Relaxed structures: Ti2VCN2

In Ti2VCN2, every V atom was replaced by Nb or Mo. Each began in the structure of Ti2VCN2, and the atoms and the lattice relaxed within its symmetry.

Ti2MoCN2 (I4mm), unstable to distortion according to a learned potential, relaxed in PBEsol:
{"group": "I4mm", "cell": {"a": 3.007, "c": 12.834}, "sites": [["C", "2a", 0, 0, 0.1694], ["Mo", "2a", 0, 0, 0.0081], ["N", "2a", 0, 0, 0.4976], ["N", "2a", 0, 0, 0.8327], ["Ti", "2a", 0, 0, 0.3274], ["Ti", "2a", 0, 0, 0.6649]]}

Ti2NbCN2 (I4mm), held on the lattice of Ti2VCN2, relaxed in r2SCAN:
{"group": "I4mm", "cell": {"a": 2.978, "c": 12.686}, "sites": [["C", "2a", 0, 0, 0.1696], ["N", "2a", 0, 0, 0.4978], ["N", "2a", 0, 0, 0.8325], ["Nb", "2a", 0, 0, 0.0048], ["Ti", "2a", 0, 0, 0.3271], ["Ti", "2a", 0, 0, 0.6681]]}

Ti2NbCN2 (I4mm), held on the lattice of Ti2VCN2, relaxed in PBEsol:
{"group": "I4mm", "cell": {"a": 2.959, "c": 12.588}, "sites": [["C", "2a", 0, 0, 0.1696], ["N", "2a", 0, 0, 0.4985], ["N", "2a", 0, 0, 0.8319], ["Nb", "2a", 0, 0, 0.0035], ["Ti", "2a", 0, 0, 0.3285], ["Ti", "2a", 0, 0, 0.6681]]}
